BaSrCrO4 (Pna21)

The starting structure is that of Ba2CrO4 (Pna21), with the Ba on one of its sites replaced by Sr.

VASP relaxed the atoms and the lattice in PBE+U, with PBE PAW potentials (O, Cr_pv, Sr_sv, Ba_sv_GW), a 520 eV cutoff, Gaussian smearing of 0.05 eV, U = 3.7 eV on Cr d and 3×2×4 k-points along the computed cell's own vectors. r2SCAN was run once at that geometry, with no U, from the same starting spins. Its potential for Cr has the 3p shell in the core. The spins are collinear and spin–orbit coupling is left out, so no moment has an orbital part. An atom's moment is the part within a sphere round it, so the atoms' moments needn't add up to the cell's. In a test, such moments on V to Ni lay typically 0.2 to 0.4 μB from measured ordered moments. In a test, a search of spin orders like the one below ended with antiparallel spins for three in four known antiferromagnets, and with parallel ones for seven in eight ferromagnets.

Computing times, on virtual CPUs of a shared Intel Xeon server
Method | k-points | Work | Runs | Total CPU time
PBE+U (VASP) | 3×2×4 | 1 cell of 28 atoms, relaxed | 7 | 5.8 h
r2SCAN (VASP) | 3×2×4 | 1 cell of 28 atoms, fixed geometry | 1 | 80 min
A total includes any relaxation, mostly from another method's geometry, and further runs for band edges, spin states, other properties or references, whose cells and meshes can differ.

A machine-learned potential finds that the relaxed structure, once disturbed, distorts and gains about 21 meV per atom or more. The PBE+U formation energy is against the pure elements, each relaxed by the same method but with no U on Cr. It includes the fitted corrections of Wang et al. (2021) that the Materials Project uses: −0.687 eV for each O and −1.999 eV for each Cr. In a test on known compounds, such values lay typically 0.05 eV per atom from measured enthalpies, and over 0.18 in one case of ten. It doesn't show whether the crystal is stable against other compounds.

The crystal is orthorhombic, Pna21 (No. 33), with a = 7.393 Å, b = 10.909 Å, c = 5.894 Å. These and the sites are of the conventional cell, and the computed one has 28 atoms.

Element | Site | Position | Spin moment in PBE+U (μB) | Spin moment in r2SCAN (μB)
O | 4a | 0.1871, 0.3567, 0.4848 | −0.01 | 0.01
O | 4a | 0.1802, 0.3670, 0.9874 | −0.01 | 0.01
O | 4a | 0.0272, 0.0776, 0.2321 | −0.02 | 0.01
O | 4a | 0.1900, 0.5792, 0.2605 | 0.00 | 0.02
Cr | 4a | 0.2881, 0.4253, 0.2375 | 1.96 | 1.83
Sr | 4a | 0.3580, 0.0500, 0.2175 | 0.01 | 0.01
Ba | 4a | 0.0047, 0.7996, 0.2384 | 0.00 | 0.00

Net spin moment of the 28-atom cell: PBE+U gives 8.00 μB, r2SCAN gives 8.00 μB
Formation energy: PBE+U gives −2.749 eV/atom
Volume: PBE+U gives 16.98 Å³ per atom

In PBE+U the state given has parallel spins, and a gap at the computed k-points. Its spins started with sizes of 4 μB on Cr. The crystal was first relaxed from a start with parallel spins, and two other patterns of signs were then tried at that geometry. The first state is the one given. The nearest other had antiparallel spins that cancel, and lay within 1 meV per atom of Cr of it, above or below. So small a difference leaves the true order open. The relaxation kept the symmetry of the atoms and their starting spins. Any distortions of under 0.02 Å were then averaged out.